Relaxed structures: Cd4SeTe3

In Cd4SeTe3, every Cd atom was replaced by Mg, Zn or Hg. Each began in the structure of Cd4SeTe3, and the atoms and the lattice relaxed within its symmetry.

Cd4SeTe3 (P-4m2), relaxed in r2SCAN (our DFT code):
{"group": "P-4m2", "cell": {"a": 4.572, "c": 12.846}, "sites": [["Cd", "2g", 0, 0.5, 0.13], ["Cd", "2g", 0, 0.5, 0.6112], ["Se", "1c", 0.5, 0.5, 0.5], ["Te", "1b", 0.5, 0.5, 0], ["Te", "2e", 0, 0, 0.2596]]}

Cd4SeTe3 (P-4m2), relaxed in LDA (CP2K):
{"group": "P-4m2", "cell": {"a": 4.498, "c": 12.641}, "sites": [["Cd", "2g", 0, 0.5, 0.1299], ["Cd", "2g", 0, 0.5, 0.6113], ["Se", "1c", 0.5, 0.5, 0.5], ["Te", "1b", 0.5, 0.5, 0], ["Te", "2e", 0, 0, 0.2594]]}

Mg4SeTe3 (P-4m2), relaxed in LDA (CP2K):
{"group": "P-4m2", "cell": {"a": 4.462, "c": 12.513}, "sites": [["Mg", "2g", 0, 0.5, 0.1303], ["Mg", "2g", 0, 0.5, 0.6081], ["Se", "1c", 0.5, 0.5, 0.5], ["Te", "1b", 0.5, 0.5, 0], ["Te", "2e", 0, 0, 0.2613]]}

Zn4SeTe3 (P-4m2), relaxed in r2SCAN (our DFT code):
{"group": "P-4m2", "cell": {"a": 4.254, "c": 11.958}, "sites": [["Se", "1c", 0.5, 0.5, 0.5], ["Te", "1b", 0.5, 0.5, 0], ["Te", "2e", 0, 0, 0.2595], ["Zn", "2g", 0, 0.5, 0.13], ["Zn", "2g", 0, 0.5, 0.6111]]}

Zn4SeTe3 (P-4m2), relaxed in LDA (CP2K):
{"group": "P-4m2", "cell": {"a": 4.194, "c": 11.782}, "sites": [["Se", "1c", 0.5, 0.5, 0.5], ["Te", "1b", 0.5, 0.5, 0], ["Te", "2e", 0, 0, 0.2596], ["Zn", "2g", 0, 0.5, 0.13], ["Zn", "2g", 0, 0.5, 0.6109]]}

Hg4SeTe3 (P-4m2), relaxed in LDA (CP2K):
{"group": "P-4m2", "cell": {"a": 4.521, "c": 12.695}, "sites": [["Hg", "2g", 0, 0.5, 0.1298], ["Hg", "2g", 0, 0.5, 0.612], ["Se", "1c", 0.5, 0.5, 0.5], ["Te", "1b", 0.5, 0.5, 0], ["Te", "2e", 0, 0, 0.259]]}

Hg4SeTe3 (P-4m2), held on the lattice of Cd4SeTe3, relaxed in r2SCAN (our DFT code):
{"group": "P-4m2", "cell": {"a": 4.572, "c": 12.847}, "sites": [["Hg", "2g", 0, 0.5, 0.1296], ["Hg", "2g", 0, 0.5, 0.6127], ["Se", "1c", 0.5, 0.5, 0.5], ["Te", "1b", 0.5, 0.5, 0], ["Te", "2e", 0, 0, 0.2587]]}

Hg4SeTe3 (P-4m2), held on the lattice of Cd4SeTe3, relaxed in PBEsol (our DFT code):
{"group": "P-4m2", "cell": {"a": 4.526, "c": 12.721}, "sites": [["Hg", "2g", 0, 0.5, 0.1295], ["Hg", "2g", 0, 0.5, 0.6129], ["Se", "1c", 0.5, 0.5, 0.5], ["Te", "1b", 0.5, 0.5, 0], ["Te", "2e", 0, 0, 0.2585]]}

Hg4SeTe3 (P-4m2), held on the lattice of Cd4SeTe3, relaxed in LDA (CP2K):
{"group": "P-4m2", "cell": {"a": 4.498, "c": 12.641}, "sites": [["Hg", "2g", 0, 0.5, 0.1298], ["Hg", "2g", 0, 0.5, 0.6119], ["Se", "1c", 0.5, 0.5, 0.5], ["Te", "1b", 0.5, 0.5, 0], ["Te", "2e", 0, 0, 0.259]]}
